Relaxed structures: Ti2TaNi6Pt3

The amount of Cu in Ti2TaNi6Pt3 was varied, by putting it in place of one Ni atom (site 6 of 6) in cells of 24 and 12 atoms. In each cell the atoms and the lattice relaxed.

Cu substituting for Ni (site 6 of 6) in Ti2TaNi6Pt3 (Pmm2), 8.33% Cu, relaxed in LDA:
24
Lattice="-3.731 3.7178 0 -3.731 -3.7178 0 3.731 0 10.8278" pbc="T T T"
Pt -3.731 -1.859 1.835
Pt -5.596 0 1.828
Pt -1.865 0 1.811
Pt -3.731 1.859 1.835
Ni -1.865 -1.859 3.747
Ni -1.865 1.859 3.747
Ta -3.735 0 3.793
Ta 0.004 0 3.793
Ni 0 -1.859 5.467
Ni -1.865 0 5.454
Ni 1.865 0 5.481
Ni 0 1.859 5.467
Ni -1.865 -1.855 7.126
Ti -3.682 0 7.13
Ti -0.049 0 7.13
Ni -1.865 1.855 7.126
Pt 0 -1.859 8.943
Ni -1.865 0 8.941
Cu 1.865 0 8.937
Pt 0 1.859 8.943
Ti -3.69 0 10.744
Ti -0.041 0 10.744
Ni -1.865 -1.86 10.785
Ni -1.865 1.86 10.785

Cu substituting for Ni (site 6 of 6) in Ti2TaNi6Pt3 (Pmm2), 8.33% Cu, relaxed in r2SCAN:
24
Lattice="-3.7834 3.7654 0 -3.7834 -3.7654 0 3.7834 0 10.9732" pbc="T T T"
Pt -1.892 0 1.841
Pt -3.783 -1.883 1.864
Pt -5.675 0 1.863
Pt -3.783 1.883 1.864
Ni -1.892 -1.883 3.796
Ta -3.786 0 3.838
Ta 0.003 0 3.838
Ni -1.892 1.883 3.796
Ni 0 -1.883 5.532
Ni -1.892 0 5.518
Ni 1.892 0 5.547
Ni 0 1.883 5.532
Ni -1.892 -1.879 7.219
Ti -3.732 0 7.225
Ti -0.052 0 7.225
Ni -1.892 1.879 7.219
Pt 0 -1.883 9.065
Ni -1.892 0 9.062
Cu 1.892 0 9.058
Pt 0 1.883 9.065
Ni -1.892 -1.884 10.936
Ti -3.739 0 10.893
Ti -0.044 0 10.893
Ni -1.892 1.884 10.936

Cu substituting for Ni (site 6 of 6) in Ti2TaNi6Pt3 (Pmm2), 16.7% Cu, relaxed in LDA:
12
Lattice="3.7302 0 0 0 3.7095 0 0 0 10.9164" pbc="T T T"
Pt 1.865 0 1.839
Pt 0 1.855 1.863
Ta 0 0 3.823
Ni 1.865 1.855 3.777
Ni 1.865 0 5.502
Ni 0 1.855 5.499
Ti 0 0 7.166
Ni 1.865 1.855 7.158
Cu 1.865 0 9.013
Pt 0 1.855 9.018
Ti 0 0 10.857
Ni 1.865 1.855 10.902

Cu substituting for Ni (site 6 of 6) in Ti2TaNi6Pt3 (Pmm2), 16.7% Cu, relaxed in r2SCAN:
12
Lattice="3.7812 0 0 0 3.7573 0 0 0 11.0707" pbc="T T T"
Pt 1.891 0 1.875
Pt 0 1.879 1.892
Ni 1.891 1.879 3.829
Ta 0 0 3.87
Ni 1.891 0 5.57
Ni 0 1.879 5.567
Ti 0 0 7.267
Ni 1.891 1.879 7.254
Cu 1.891 0 9.143
Pt 0 1.879 9.148
Ti 0 0 11.015
Ni 1.891 1.879 11.065
